Relaxed structures: TiIrSi

Hydrostatic pressure was applied to TiIrSi. The atoms and the lattice relaxed at each pressure.

TiIrSi (Pnma), at 5 GPa, relaxed in r2SCAN (VASP):
{"group": "Pnma", "cell": {"a": 6.208, "b": 3.828, "c": 7.17}, "sites": [["Ir", "4c", 0.1566, 0.25, 0.438], ["Si", "4c", 0.2285, 0.75, 0.6238], ["Ti", "4c", 0.0231, 0.25, 0.8202]]}

TiIrSi (Pnma), at 5 GPa, relaxed in PBEsol (VASP):
{"group": "Pnma", "cell": {"a": 6.154, "b": 3.818, "c": 7.148}, "sites": [["Ir", "4c", 0.1564, 0.25, 0.4394], ["Si", "4c", 0.2307, 0.75, 0.6245], ["Ti", "4c", 0.0237, 0.25, 0.8197]]}

TiIrSi (Pnma), at 10 GPa, relaxed in r2SCAN (VASP):
{"group": "Pnma", "cell": {"a": 6.159, "b": 3.803, "c": 7.135}, "sites": [["Ir", "4c", 0.1568, 0.25, 0.4382], ["Si", "4c", 0.2296, 0.75, 0.6241], ["Ti", "4c", 0.0235, 0.25, 0.8202]]}

TiIrSi (Pnma), at 10 GPa, relaxed in PBEsol (VASP):
{"group": "Pnma", "cell": {"a": 6.104, "b": 3.793, "c": 7.114}, "sites": [["Ir", "4c", 0.1567, 0.25, 0.4395], ["Si", "4c", 0.2318, 0.75, 0.6248], ["Ti", "4c", 0.024, 0.25, 0.8197]]}

TiIrSi (Pnma), at 15 GPa, relaxed in r2SCAN (VASP):
{"group": "Pnma", "cell": {"a": 6.113, "b": 3.78, "c": 7.103}, "sites": [["Ir", "4c", 0.157, 0.25, 0.4384], ["Si", "4c", 0.2306, 0.75, 0.6243], ["Ti", "4c", 0.0238, 0.25, 0.8202]]}

TiIrSi (Pnma), at 15 GPa, relaxed in PBEsol (VASP):
{"group": "Pnma", "cell": {"a": 6.057, "b": 3.771, "c": 7.082}, "sites": [["Ir", "4c", 0.1569, 0.25, 0.4397], ["Si", "4c", 0.2328, 0.75, 0.6249], ["Ti", "4c", 0.0243, 0.25, 0.8196]]}
